Relaxed structures from a DFT study of Cd on Hf's site in HfO2 (Pca21)

They can include metastable forms and reference structures, such as a clean host or a free molecule. Learned potentials proposed many of the starting structures, and made any amorphous part.

A periodic cell (CdHf31O64, charge -2), relaxed in r2SCAN:
96
Lattice="10.4923 0 0 5.2462 -10.0601 0 5.2462 0 -10.1175" pbc="T T T"
Cd 10.645 -8.825 -10.071
Hf 15.914 -3.861 -10.101
Hf 13.279 -1.176 -10.105
O 14.52 -9.873 -8.861
O 11.893 -5.235 -8.856
O 9.266 -4.83 -8.856
O 11.864 -0.212 -8.865
O 19.676 -9.934 -8.804
O 17.139 -5.228 -8.84
O 14.528 -4.845 -8.845
O 6.705 -0.276 -8.763
O 16.444 -7.901 -8.297
O 8.572 -7.197 -8.299
O 13.826 -7.221 -8.325
O 5.938 -2.877 -8.284
O 11.198 -2.872 -8.301
O 8.586 -2.196 -8.296
O 13.825 -2.219 -8.297
O 11.231 -7.874 -8.018
Hf 12.927 -8.901 -7.566
Hf 18.198 -8.91 -7.614
Hf 10.302 -6.203 -7.56
Hf 15.564 -6.213 -7.594
Hf 7.688 -3.86 -7.587
Hf 12.938 -3.874 -7.583
Hf 5.075 -1.154 -7.598
Hf 10.306 -1.181 -7.604
O 11.715 -0.202 -6.351
O 9.089 -9.858 -6.305
O 14.337 -9.888 -6.329
O 6.445 -5.225 -6.318
O 11.7 -5.226 -6.305
O 9.067 -4.835 -6.31
O 14.324 -4.847 -6.323
O 6.454 -0.209 -6.279
O 7.182 -7.894 -5.788
O 15.04 -7.204 -5.792
O 7.172 -2.862 -5.771
O 12.418 -2.864 -5.766
O 4.545 -2.174 -5.772
O 9.799 -2.177 -5.78
O 12.467 -7.934 -5.668
O 9.801 -7.175 -5.725
Hf 10.677 -8.877 -5.05
Hf 15.925 -8.894 -5.081
Hf 5.424 -3.854 -5.054
Hf 13.298 -1.171 -5.059
Hf 8.042 -6.217 -5.042
Hf 13.299 -6.211 -5.039
Hf 10.667 -3.851 -5.04
Hf 8.052 -1.176 -5.047
O 9.293 -9.879 -3.793
O 14.544 -9.862 -3.815
O 6.685 -5.196 -3.797
O 11.916 -5.215 -3.784
O 9.296 -4.842 -3.787
O 14.542 -4.844 -3.797
O 6.67 -0.197 -3.774
O 11.899 -0.178 -3.84
O 5.953 -7.871 -3.297
O 8.587 -7.207 -3.26
O 8.582 -2.189 -3.275
O 11.182 -7.897 -3.223
O 13.814 -7.197 -3.247
O 11.187 -2.853 -3.236
O 5.944 -2.848 -3.249
O 3.32 -2.166 -3.246
Hf 7.676 -8.892 -2.522
Hf 12.947 -8.891 -2.52
Hf 5.07 -6.215 -2.51
Hf 10.319 -6.211 -2.521
Hf 7.697 -3.846 -2.523
Hf 12.935 -3.839 -2.515
Hf 5.074 -1.161 -2.517
Hf 10.323 -1.145 -2.495
O 14.21 -10 -1.347
O 9.099 -9.836 -1.265
O 6.444 -5.179 -1.274
O 11.706 -5.22 -1.265
O 3.827 -4.76 -1.273
O 9.071 -4.84 -1.268
O 1.325 -0.309 -1.339
O 6.417 -0.18 -1.258
O 7.251 -7.805 -0.837
O 4.481 -7.07 -0.776
O 12.422 -7.902 -0.703
O 9.831 -7.166 -0.7
O 1.928 -2.888 -0.678
O 7.151 -2.851 -0.725
O 9.792 -2.195 -0.706
O 4.539 -2.15 -0.711
Hf 10.655 -8.881 -0.002
Hf 8.037 -6.206 -0.006
Hf 13.304 -6.199 -0.009
Hf 5.399 -3.85 -0.003
Hf 2.775 -1.146 -0.007

A periodic cell (CdHf31O64), relaxed in r2SCAN:
96
Lattice="10.4923 0 0 5.2462 -10.0601 0 5.2462 0 -10.1175" pbc="T T T"
Hf 13.32 -6.066 -10.076
Hf 10.642 -3.852 -10.105
Hf 15.889 -3.803 -10.087
Hf 13.238 -1.171 -10.093
Cd 10.537 -9.072 -9.966
Hf 18.384 -6.14 -10.013
O 14.516 -9.868 -8.873
O 9.241 -4.832 -8.853
O 11.831 -0.192 -8.869
O 11.88 -5.214 -8.848
O 17.11 -5.195 -8.807
O 14.523 -4.841 -8.834
O 6.704 -0.294 -8.751
O 19.606 -9.997 -8.73
O 16.467 -7.846 -8.354
O 8.625 -7.242 -8.399
O 13.819 -7.213 -8.346
O 5.935 -2.874 -8.264
O 11.188 -2.864 -8.317
O 13.815 -2.251 -8.302
O 8.589 -2.185 -8.307
O 11.232 -7.885 -8.036
Hf 12.916 -8.889 -7.56
Hf 18.181 -8.92 -7.607
Hf 10.311 -6.213 -7.556
Hf 15.539 -6.214 -7.555
Hf 5.063 -1.179 -7.554
Hf 10.298 -1.18 -7.6
Hf 12.916 -3.859 -7.545
Hf 7.7 -3.824 -7.55
O 11.709 -0.201 -6.361
O 9.074 -9.859 -6.275
O 14.33 -9.887 -6.337
O 6.433 -5.212 -6.317
O 11.682 -5.232 -6.281
O 14.301 -4.857 -6.307
O 9.058 -4.849 -6.306
O 6.445 -0.198 -6.273
O 7.159 -7.877 -5.849
O 15.02 -7.205 -5.787
O 12.392 -2.865 -5.762
O 7.161 -2.846 -5.764
O 4.521 -2.179 -5.773
O 9.784 -2.184 -5.779
O 9.779 -7.188 -5.748
O 12.46 -7.93 -5.648
Hf 15.91 -8.903 -5.103
Hf 8.04 -6.232 -5.057
Hf 5.413 -3.84 -5.071
Hf 13.285 -1.188 -5.062
Hf 10.664 -8.88 -5.049
Hf 13.282 -6.211 -5.004
Hf 10.653 -3.85 -5.019
Hf 8.043 -1.156 -5.045
O 11.887 -0.195 -3.858
O 9.271 -9.884 -3.782
O 14.542 -9.852 -3.817
O 6.674 -5.19 -3.816
O 9.278 -4.846 -3.777
O 14.534 -4.8 -3.788
O 6.654 -0.194 -3.774
O 11.917 -5.223 -3.746
O 6.018 -7.864 -3.392
O 8.588 -7.225 -3.275
O 5.954 -2.834 -3.271
O 8.599 -2.164 -3.269
O 11.195 -7.876 -3.219
O 13.907 -7.2 -3.189
O 11.207 -2.87 -3.201
O 3.308 -2.179 -3.238
Hf 7.68 -8.958 -2.614
Hf 5.197 -6.156 -2.646
Hf 12.947 -8.885 -2.544
Hf 10.294 -6.206 -2.522
Hf 12.946 -3.868 -2.484
Hf 7.699 -3.81 -2.534
Hf 5.068 -1.173 -2.522
Hf 10.317 -1.144 -2.503
O 14.194 -9.983 -1.338
O 9.054 -9.819 -1.255
O 6.469 -5.073 -1.314
O 1.324 -0.257 -1.344
O 6.385 -0.151 -1.258
O 11.647 -5.218 -1.219
O 3.844 -5.103 -1.241
O 9.079 -4.781 -1.249
O 7.026 -7.607 -0.942
O 5.551 -7.263 -0.866
O 4.497 -2.214 -0.76
O 12.495 -7.864 -0.717
O 9.695 -7.205 -0.73
O 1.95 -2.922 -0.659
O 7.14 -2.814 -0.73
O 9.805 -2.14 -0.689
Hf 10.634 -8.884 -0.003
Hf 2.767 -1.146 -0.003

A periodic cell (CdHf31O64, charge +2), relaxed in r2SCAN:
96
Lattice="10.4923 0 0 5.2462 -10.0601 0 5.2462 0 -10.1175" pbc="T T T"
Hf 13.332 -6.061 -10.066
Hf 10.632 -3.86 -10.107
Hf 15.885 -3.801 -10.087
Hf 13.239 -1.182 -10.093
Hf 18.366 -6.143 -10.012
Cd 10.507 -9.022 -9.941
O 14.524 -9.869 -8.87
O 11.844 -0.19 -8.862
O 11.866 -5.228 -8.837
O 17.1 -5.195 -8.801
O 9.228 -4.826 -8.841
O 14.516 -4.838 -8.825
O 6.709 -0.3 -8.758
O 19.624 -10.013 -8.726
O 16.474 -7.834 -8.363
O 8.647 -7.261 -8.424
O 13.814 -7.219 -8.346
O 5.932 -2.876 -8.261
O 11.18 -2.858 -8.321
O 8.582 -2.181 -8.313
O 13.801 -2.25 -8.297
O 11.214 -7.924 -8.073
Hf 12.955 -8.919 -7.577
Hf 18.177 -8.918 -7.594
Hf 10.299 -6.183 -7.554
Hf 15.542 -6.209 -7.551
Hf 10.31 -1.169 -7.589
Hf 12.909 -3.87 -7.538
Hf 7.687 -3.837 -7.545
Hf 5.064 -1.201 -7.534
O 9.065 -9.865 -6.276
O 14.323 -9.885 -6.327
O 6.43 -5.212 -6.31
O 11.676 -5.227 -6.279
O 9.059 -4.856 -6.308
O 14.297 -4.855 -6.301
O 6.451 -0.197 -6.285
O 11.701 -0.193 -6.346
O 7.143 -7.865 -5.853
O 12.416 -7.882 -5.752
O 9.762 -7.206 -5.781
O 14.998 -7.216 -5.786
O 12.384 -2.863 -5.768
O 7.156 -2.844 -5.767
O 4.519 -2.179 -5.764
O 9.777 -2.183 -5.778
Hf 10.648 -8.889 -5.054
Hf 15.906 -8.901 -5.085
Hf 8.035 -6.224 -5.053
Hf 5.412 -3.84 -5.065
Hf 13.277 -1.197 -5.053
Hf 13.276 -6.184 -5.013
Hf 10.649 -3.842 -5.013
Hf 8.043 -1.163 -5.038
O 9.274 -9.883 -3.786
O 14.539 -9.855 -3.798
O 6.669 -5.192 -3.807
O 9.276 -4.845 -3.774
O 14.532 -4.803 -3.783
O 6.651 -0.185 -3.785
O 11.889 -0.199 -3.836
O 11.919 -5.216 -3.744
O 6.022 -7.857 -3.384
O 11.21 -7.859 -3.257
O 8.598 -7.234 -3.294
O 5.967 -2.829 -3.272
O 8.603 -2.165 -3.256
O 13.909 -7.216 -3.215
O 11.212 -2.861 -3.201
O 3.314 -2.182 -3.236
Hf 5.19 -6.152 -2.651
Hf 7.7 -8.959 -2.611
Hf 12.937 -8.889 -2.538
Hf 10.302 -6.198 -2.52
Hf 12.944 -3.868 -2.478
Hf 7.704 -3.819 -2.527
Hf 5.07 -1.17 -2.525
Hf 10.325 -1.14 -2.493
O 14.22 -9.949 -1.306
O 9.067 -9.833 -1.263
O 6.459 -5.083 -1.302
O 1.307 -0.224 -1.313
O 6.403 -0.158 -1.263
O 11.646 -5.211 -1.218
O 3.843 -5.129 -1.235
O 9.08 -4.784 -1.244
O 7.086 -7.617 -0.952
O 5.641 -7.272 -0.855
O 4.496 -2.226 -0.767
O 12.482 -7.86 -0.734
O 9.7 -7.21 -0.736
O 1.942 -2.914 -0.664
O 7.138 -2.827 -0.727
O 9.798 -2.136 -0.689
Hf 10.641 -8.883 -0.005
Hf 2.776 -1.153 -0.023

A periodic cell (CdHf31O64, charge -1, atomic moments summing to 0.9 μB), relaxed in r2SCAN:
96
Lattice="10.4923 0 0 5.2462 -10.0601 0 5.2462 0 -10.1175" pbc="T T T"
Cd 10.664 -8.818 -10.054
Hf 13.289 -6.168 -10.109
Hf 18.522 -6.198 -10.105
Hf 15.912 -3.856 -10.106
O 14.514 -9.87 -8.869
O 11.891 -5.223 -8.853
O 9.261 -4.821 -8.853
O 11.87 -0.202 -8.871
O 19.687 -9.924 -8.822
O 17.138 -5.226 -8.841
O 14.525 -4.84 -8.849
O 6.675 -0.238 -8.805
O 16.443 -7.893 -8.306
O 8.578 -7.198 -8.301
O 13.829 -7.203 -8.315
O 5.937 -2.87 -8.29
O 11.188 -2.864 -8.306
O 8.563 -2.166 -8.301
O 13.815 -2.199 -8.301
O 11.235 -7.866 -8.017
Hf 12.937 -8.876 -7.561
Hf 18.192 -8.9 -7.609
Hf 10.304 -6.193 -7.552
Hf 15.567 -6.207 -7.585
Hf 7.69 -3.853 -7.584
Hf 12.934 -3.861 -7.575
Hf 5.067 -1.16 -7.595
Hf 10.308 -1.171 -7.604
O 11.711 -0.194 -6.355
O 9.087 -9.858 -6.318
O 14.341 -9.877 -6.332
O 6.447 -5.216 -6.321
O 11.699 -5.216 -6.305
O 9.065 -4.834 -6.311
O 14.32 -4.842 -6.325
O 6.462 -0.206 -6.305
O 7.172 -7.889 -5.789
O 15.042 -7.196 -5.782
O 7.165 -2.859 -5.773
O 12.409 -2.859 -5.769
O 4.538 -2.17 -5.778
O 9.792 -2.173 -5.787
O 12.467 -7.931 -5.667
O 9.794 -7.173 -5.721
Hf 10.674 -8.878 -5.061
Hf 15.918 -8.895 -5.078
Hf 5.419 -3.848 -5.059
Hf 8.048 -1.173 -5.054
Hf 13.293 -1.168 -5.066
Hf 8.039 -6.213 -5.043
Hf 13.294 -6.205 -5.036
Hf 10.659 -3.846 -5.04
O 9.289 -9.879 -3.803
O 14.537 -9.863 -3.818
O 6.674 -5.202 -3.797
O 11.911 -5.214 -3.784
O 9.29 -4.843 -3.788
O 14.536 -4.838 -3.799
O 6.663 -0.195 -3.789
O 11.898 -0.176 -3.847
O 5.956 -7.882 -3.272
O 5.947 -2.853 -3.252
O 8.584 -2.187 -3.276
O 11.182 -7.896 -3.227
O 8.575 -7.207 -3.248
O 13.825 -7.194 -3.236
O 11.193 -2.854 -3.234
O 3.321 -2.168 -3.25
Hf 7.689 -8.918 -2.541
Hf 12.946 -8.894 -2.532
Hf 5.089 -6.202 -2.546
Hf 10.319 -6.207 -2.533
Hf 7.7 -3.844 -2.529
Hf 12.935 -3.844 -2.518
Hf 5.079 -1.164 -2.531
Hf 10.324 -1.141 -2.499
O 14.226 -9.98 -1.346
O 9.107 -9.844 -1.272
O 6.453 -5.192 -1.272
O 11.695 -5.23 -1.262
O 3.827 -4.817 -1.265
O 9.076 -4.835 -1.267
O 1.333 -0.308 -1.344
O 6.423 -0.183 -1.266
O 7.256 -7.836 -0.794
O 12.42 -7.897 -0.706
O 9.795 -7.183 -0.708
O 4.529 -7.057 -0.746
O 1.933 -2.902 -0.682
O 7.152 -2.856 -0.727
O 4.531 -2.167 -0.726
O 9.794 -2.187 -0.71
Hf 10.657 -8.894 -0.005
Hf 5.402 -3.855 -0.001
Hf 2.779 -1.154 -0.029
Hf 8.031 -1.171 -0.006

A periodic cell (CdHf31O64, charge +1, atomic moments summing to 0.9 μB), relaxed in r2SCAN:
96
Lattice="10.4923 0 0 5.2462 -10.0601 0 5.2462 0 -10.1175" pbc="T T T"
Hf 13.329 -6.063 -10.077
Hf 10.642 -3.858 -10.109
Hf 15.886 -3.803 -10.087
Hf 13.241 -1.173 -10.095
Cd 10.55 -9.062 -9.955
Hf 18.372 -6.14 -10.015
O 14.523 -9.869 -8.873
O 11.838 -0.189 -8.865
O 11.868 -5.229 -8.841
O 17.105 -5.194 -8.804
O 9.23 -4.821 -8.845
O 14.517 -4.842 -8.83
O 6.71 -0.298 -8.755
O 19.62 -9.999 -8.728
O 16.475 -7.839 -8.36
O 8.647 -7.25 -8.412
O 13.811 -7.217 -8.344
O 5.929 -2.872 -8.261
O 11.175 -2.865 -8.318
O 8.574 -2.17 -8.311
O 13.802 -2.25 -8.299
O 11.225 -7.917 -8.044
Hf 12.962 -8.915 -7.566
Hf 18.181 -8.92 -7.602
Hf 10.293 -6.181 -7.551
Hf 15.541 -6.213 -7.554
Hf 10.31 -1.175 -7.594
Hf 12.909 -3.862 -7.543
Hf 7.686 -3.829 -7.547
Hf 5.045 -1.195 -7.537
O 11.705 -0.196 -6.351
O 9.068 -9.863 -6.273
O 14.332 -9.887 -6.329
O 6.431 -5.212 -6.314
O 11.678 -5.229 -6.279
O 9.055 -4.853 -6.309
O 14.298 -4.854 -6.305
O 6.45 -0.195 -6.286
O 7.153 -7.871 -5.85
O 9.773 -7.197 -5.768
O 15.006 -7.21 -5.787
O 12.388 -2.865 -5.764
O 7.158 -2.847 -5.766
O 4.516 -2.179 -5.763
O 9.78 -2.182 -5.781
O 12.431 -7.899 -5.726
Hf 10.648 -8.888 -5.05
Hf 15.912 -8.896 -5.088
Hf 8.036 -6.23 -5.051
Hf 5.415 -3.84 -5.064
Hf 13.277 -1.193 -5.051
Hf 13.281 -6.189 -5.008
Hf 10.649 -3.842 -5.013
Hf 8.043 -1.164 -5.04
O 9.271 -9.884 -3.783
O 14.538 -9.854 -3.813
O 6.668 -5.193 -3.812
O 9.277 -4.846 -3.777
O 14.531 -4.801 -3.785
O 6.652 -0.186 -3.785
O 11.888 -0.195 -3.842
O 11.917 -5.218 -3.747
O 6.019 -7.863 -3.381
O 8.593 -7.227 -3.281
O 5.958 -2.833 -3.272
O 8.6 -2.164 -3.262
O 11.206 -7.868 -3.246
O 13.904 -7.208 -3.209
O 11.209 -2.866 -3.2
O 3.309 -2.177 -3.231
Hf 7.693 -8.951 -2.612
Hf 5.191 -6.158 -2.65
Hf 12.946 -8.887 -2.541
Hf 10.299 -6.205 -2.524
Hf 12.942 -3.866 -2.481
Hf 7.7 -3.813 -2.531
Hf 5.075 -1.172 -2.528
Hf 10.314 -1.144 -2.5
O 14.21 -9.965 -1.324
O 9.064 -9.825 -1.26
O 6.465 -5.083 -1.309
O 1.318 -0.244 -1.325
O 6.395 -0.153 -1.262
O 11.645 -5.216 -1.22
O 3.845 -5.119 -1.238
O 9.081 -4.78 -1.248
O 7.045 -7.615 -0.934
O 5.588 -7.268 -0.848
O 4.499 -2.22 -0.764
O 12.489 -7.861 -0.726
O 9.696 -7.207 -0.733
O 1.948 -2.921 -0.66
O 7.141 -2.822 -0.726
O 9.805 -2.136 -0.687
Hf 10.641 -8.881 -0.007
Hf 2.785 -1.157 -0.027

A periodic cell (CdHf31O64, charge +2), relaxed in r2SCAN:
96
Lattice="10.4923 0 0 5.2462 -10.0601 0 5.2462 0 -10.1175" pbc="T T T"
Hf 15.955 -9.021 -10.085
Hf 18.501 -6.198 -10.085
Hf 10.62 -3.828 -10.088
Hf 15.928 -3.824 -10.096
Hf 13.295 -1.186 -10.095
Cd 10.611 -8.838 -10.025
Hf 13.253 -5.927 -9.955
O 14.488 -9.842 -8.853
O 11.842 -0.215 -8.851
O 19.644 -9.931 -8.776
O 17.132 -5.205 -8.826
O 11.852 -5.138 -8.768
O 9.242 -4.808 -8.831
O 14.531 -4.787 -8.822
O 6.665 -0.219 -8.8
O 16.438 -7.877 -8.332
O 8.576 -7.2 -8.301
O 13.823 -7.132 -8.276
O 5.939 -2.841 -8.287
O 11.158 -2.824 -8.265
O 13.804 -2.194 -8.266
O 8.547 -2.14 -8.299
O 11.266 -7.81 -8.149
Hf 12.959 -8.858 -7.576
Hf 18.189 -8.903 -7.586
Hf 15.575 -6.2 -7.553
Hf 7.673 -3.836 -7.561
Hf 5.049 -1.147 -7.569
Hf 10.287 -1.144 -7.558
Hf 10.281 -6.148 -7.538
Hf 12.914 -3.801 -7.487
O 9.082 -9.839 -6.289
O 14.324 -9.837 -6.304
O 6.439 -5.195 -6.299
O 11.674 -5.192 -6.266
O 9.056 -4.813 -6.298
O 14.316 -4.827 -6.3
O 6.464 -0.171 -6.315
O 11.701 -0.169 -6.327
O 7.151 -7.868 -5.773
O 12.41 -7.859 -5.763
O 9.773 -7.178 -5.773
O 15.03 -7.192 -5.753
O 7.152 -2.834 -5.752
O 4.532 -2.162 -5.759
O 9.77 -2.144 -5.767
O 12.387 -2.838 -5.725
Hf 10.665 -8.862 -5.062
Hf 13.297 -1.165 -5.058
Hf 15.913 -8.883 -5.034
Hf 8.019 -6.186 -5.046
Hf 13.285 -6.166 -5.037
Hf 5.412 -3.841 -5.035
Hf 10.634 -3.81 -5.023
Hf 8.04 -1.154 -5.036
O 9.294 -9.876 -3.805
O 14.543 -9.855 -3.783
O 6.661 -5.209 -3.764
O 11.887 -5.203 -3.766
O 9.268 -4.815 -3.783
O 14.514 -4.823 -3.777
O 6.656 -0.17 -3.786
O 11.905 -0.194 -3.821
O 11.193 -7.86 -3.257
O 8.631 -7.209 -3.321
O 13.836 -7.208 -3.26
O 6.019 -7.877 -3.181
O 5.963 -2.87 -3.214
O 11.182 -2.838 -3.204
O 3.33 -2.163 -3.237
O 8.588 -2.168 -3.23
Hf 7.797 -8.951 -2.634
Hf 10.327 -6.144 -2.602
Hf 12.941 -8.884 -2.522
Hf 5.075 -6.195 -2.533
Hf 7.695 -3.844 -2.501
Hf 12.929 -3.831 -2.515
Hf 5.092 -1.183 -2.526
Hf 10.331 -1.111 -2.471
O 9.153 -9.906 -1.295
O 14.233 -9.938 -1.307
O 6.471 -0.236 -1.256
O 1.346 -0.103 -1.302
O 6.453 -5.248 -1.204
O 11.659 -5.243 -1.236
O 3.805 -4.831 -1.238
O 9.105 -4.848 -1.246
O 8.03 -7.729 -0.823
O 9.499 -7.37 -0.757
O 12.278 -7.849 -0.733
O 4.515 -7.093 -0.742
O 7.176 -2.91 -0.664
O 1.921 -2.848 -0.711
O 4.536 -2.163 -0.702
O 9.811 -2.144 -0.687
Hf 2.784 -1.136 -0.018

A periodic cell (CdHf31O64), relaxed in r2SCAN:
96
Lattice="10.4923 0 0 5.2462 -10.0601 0 5.2462 0 -10.1175" pbc="T T T"
Hf 15.947 -9.022 -10.081
Cd 10.598 -8.843 -10.066
Hf 18.541 -6.192 -10.108
Hf 10.611 -3.819 -10.086
Hf 15.944 -3.823 -10.092
Hf 13.295 -1.185 -10.092
Hf 8.007 -1.124 -10.107
Hf 13.248 -5.932 -9.946
O 11.845 -0.213 -8.853
O 19.646 -9.925 -8.785
O 14.489 -9.845 -8.849
O 17.139 -5.207 -8.831
O 11.864 -5.122 -8.768
O 9.254 -4.826 -8.842
O 14.537 -4.791 -8.827
O 6.683 -0.233 -8.769
O 16.432 -7.888 -8.321
O 8.567 -7.194 -8.301
O 13.831 -7.132 -8.276
O 5.944 -2.849 -8.285
O 11.176 -2.824 -8.264
O 8.572 -2.17 -8.298
O 13.82 -2.188 -8.265
O 11.28 -7.783 -8.156
Hf 12.92 -8.857 -7.569
Hf 18.194 -8.897 -7.592
Hf 15.581 -6.207 -7.553
Hf 7.681 -3.831 -7.567
Hf 10.277 -1.158 -7.565
Hf 5.081 -1.128 -7.59
Hf 10.291 -6.181 -7.542
Hf 12.92 -3.786 -7.491
O 9.089 -9.836 -6.295
O 14.326 -9.847 -6.307
O 6.443 -5.197 -6.298
O 11.68 -5.192 -6.269
O 9.055 -4.809 -6.296
O 14.319 -4.827 -6.307
O 6.45 -0.164 -6.283
O 11.704 -0.174 -6.339
O 7.159 -7.877 -5.773
O 9.784 -7.166 -5.758
O 15.047 -7.18 -5.751
O 7.153 -2.833 -5.751
O 4.536 -2.162 -5.764
O 9.775 -2.146 -5.762
O 12.434 -7.889 -5.704
O 12.391 -2.837 -5.722
Hf 10.675 -8.849 -5.053
Hf 13.304 -1.155 -5.071
Hf 15.912 -8.88 -5.048
Hf 8.022 -6.195 -5.048
Hf 13.285 -6.186 -5.04
Hf 5.414 -3.843 -5.037
Hf 10.635 -3.818 -5.027
Hf 8.037 -1.15 -5.031
O 9.289 -9.879 -3.804
O 14.546 -9.853 -3.789
O 6.668 -5.201 -3.765
O 11.886 -5.205 -3.768
O 9.273 -4.819 -3.781
O 14.512 -4.823 -3.787
O 6.658 -0.172 -3.763
O 11.902 -0.192 -3.843
O 8.625 -7.21 -3.315
O 13.822 -7.199 -3.254
O 6.014 -7.876 -3.188
O 11.181 -7.871 -3.229
O 5.951 -2.869 -3.21
O 11.175 -2.838 -3.208
O 3.327 -2.156 -3.241
O 8.577 -2.172 -3.238
Hf 7.776 -8.958 -2.638
Hf 10.324 -6.151 -2.601
Hf 12.941 -8.879 -2.514
Hf 5.05 -6.197 -2.513
Hf 7.694 -3.837 -2.506
Hf 12.933 -3.823 -2.516
Hf 5.083 -1.18 -2.516
Hf 10.327 -1.115 -2.473
O 14.208 -9.968 -1.324
O 9.141 -9.899 -1.291
O 3.81 -4.766 -1.257
O 1.343 -0.128 -1.322
O 6.449 -5.249 -1.197
O 11.662 -5.242 -1.242
O 9.1 -4.851 -1.246
O 6.458 -0.235 -1.244
O 8.022 -7.725 -0.824
O 9.494 -7.371 -0.757
O 4.475 -7.091 -0.775
O 12.266 -7.848 -0.721
O 7.175 -2.907 -0.671
O 1.915 -2.842 -0.704
O 9.806 -2.154 -0.685
O 4.54 -2.145 -0.691

A periodic cell (CdHf31O64, charge +1, atomic moments summing to 0.9 μB), relaxed in r2SCAN:
96
Lattice="10.4923 0 0 5.2462 -10.0601 0 5.2462 0 -10.1175" pbc="T T T"
Hf 15.955 -9.021 -10.083
Hf 18.514 -6.195 -10.091
Hf 10.62 -3.827 -10.086
Hf 15.934 -3.823 -10.094
Hf 13.294 -1.183 -10.093
Cd 10.607 -8.845 -10.04
Hf 13.254 -5.927 -9.952
O 14.487 -9.843 -8.852
O 11.845 -0.211 -8.851
O 19.648 -9.93 -8.776
O 17.137 -5.204 -8.827
O 11.856 -5.135 -8.767
O 9.245 -4.812 -8.833
O 14.535 -4.79 -8.823
O 6.668 -0.218 -8.794
O 16.437 -7.88 -8.329
O 8.579 -7.2 -8.303
O 13.824 -7.132 -8.275
O 5.939 -2.841 -8.287
O 11.156 -2.828 -8.265
O 13.804 -2.19 -8.265
O 8.544 -2.138 -8.301
O 11.28 -7.8 -8.173
Hf 12.955 -8.854 -7.563
Hf 18.189 -8.898 -7.584
Hf 7.673 -3.829 -7.562
Hf 10.286 -1.153 -7.561
Hf 5.047 -1.149 -7.568
Hf 10.278 -6.156 -7.535
Hf 15.577 -6.205 -7.55
Hf 12.912 -3.791 -7.488
O 9.082 -9.84 -6.288
O 14.327 -9.844 -6.305
O 6.441 -5.194 -6.301
O 11.674 -5.19 -6.267
O 9.054 -4.811 -6.298
O 14.314 -4.826 -6.303
O 6.458 -0.168 -6.311
O 11.699 -0.171 -6.329
O 7.155 -7.874 -5.77
O 9.78 -7.174 -5.771
O 15.039 -7.184 -5.751
O 7.15 -2.834 -5.751
O 4.53 -2.164 -5.757
O 9.77 -2.146 -5.767
O 12.419 -7.871 -5.746
O 12.388 -2.837 -5.724
Hf 10.669 -8.854 -5.06
Hf 13.295 -1.161 -5.059
Hf 15.912 -8.876 -5.039
Hf 8.022 -6.195 -5.046
Hf 13.286 -6.177 -5.037
Hf 5.413 -3.844 -5.034
Hf 10.635 -3.812 -5.022
Hf 8.038 -1.155 -5.032
O 9.291 -9.878 -3.806
O 14.542 -9.855 -3.788
O 6.665 -5.207 -3.766
O 11.888 -5.204 -3.767
O 9.272 -4.818 -3.783
O 14.513 -4.823 -3.78
O 6.655 -0.17 -3.78
O 11.902 -0.193 -3.825
O 8.629 -7.209 -3.318
O 13.833 -7.204 -3.254
O 6.017 -7.88 -3.18
O 11.19 -7.866 -3.245
O 5.956 -2.87 -3.213
O 11.18 -2.839 -3.205
O 3.329 -2.159 -3.235
O 8.58 -2.168 -3.232
Hf 7.792 -8.949 -2.637
Hf 10.327 -6.151 -2.604
Hf 12.942 -8.882 -2.522
Hf 5.068 -6.197 -2.531
Hf 7.696 -3.838 -2.507
Hf 12.931 -3.828 -2.517
Hf 5.09 -1.18 -2.527
Hf 10.323 -1.117 -2.477
O 9.151 -9.903 -1.295
O 14.227 -9.945 -1.311
O 6.468 -0.237 -1.251
O 1.344 -0.112 -1.305
O 6.453 -5.248 -1.202
O 11.66 -5.244 -1.237
O 3.809 -4.812 -1.243
O 9.102 -4.847 -1.247
O 8.028 -7.727 -0.821
O 9.498 -7.37 -0.755
O 12.278 -7.849 -0.728
O 4.511 -7.093 -0.747
O 7.177 -2.909 -0.667
O 1.919 -2.847 -0.708
O 4.539 -2.162 -0.702
O 9.808 -2.147 -0.685
Hf 2.784 -1.136 -0.018
